Computed properties of Ba3PbNb2O9 (P63/mmc)

This crystal was built from Ba3SrNb2O9 (P63/mmc) by replacing Sr by Pb.

GPAW relaxed the cell in PBEsol, with GPAW's PBE PAW data sets, plane waves to 800 eV, Gaussian smearing of 0.02 eV. That geometry also served for the hybrid HSEsol (VASP) and rSCAN (VASP). A copy was also relaxed with the machine-learned potential SevenNet-0.

Computing times, on virtual CPUs of a shared server
Method | k-points | One run
PBEsol (GPAW) | 4×4×2 | 7.1 min on 16 CPUs
rSCAN (VASP) | 4×4×2 | not given
HSEsol (VASP) | 2×2×1 | not given
SevenNet-0 | n/a | under 1 s on 1 CPU
One run is the wall time to compute the 30-atom cell from scratch, at fixed geometry with those k-points, plus any analysis of its bands, orbitals and charges, which differs between methods.

A machine-learned potential finds that this structure, once disturbed, distorts and gains at least 19 meV per atom. Spin-orbit coupling is left out of the properties listed below, though the crystal holds Pb.

data_Ba3PbNb2O9
_symmetry_space_group_name_H-M 'P63/mmc'
_symmetry_Int_Tables_number 194
_cell_length_a 5.961
_cell_length_b 5.961
_cell_length_c 16.055
_cell_angle_alpha 90
_cell_angle_beta 90
_cell_angle_gamma 120
loop_
_atom_site_label
_atom_site_fract_x
_atom_site_fract_y
_atom_site_fract_z
O1 0.0318 0.5159 0.25
O2 0.1715 0.3431 0.1058
Pb1 0 0 0
Nb1 0.3333 0.6667 0.1579
Ba1 0 0 0.25
Ba2 0.6667 0.3333 0.1271

Nb has 6 O at 1.87 to 2.15 Å; Pb has 6 O at 2.45 Å.

Band gap (eV): PBEsol gives 2.62, HSEsol gives 3.72, rSCAN gives 2.95
Formation energy (eV/atom): PBEsol gives −2.690, SevenNet-0 gives −2.616
Volume per atom (Å³): PBEsol gives 16.47, SevenNet-0 gives 17.34

In PBEsol the gap is indirect; the valence edge is mainly O p and Pb s; the conduction edge is mainly Nb d.

At 0 K, SevenNet-0 finds it unstable, with imaginary vibration at the zone centre (down to 112i cm⁻¹).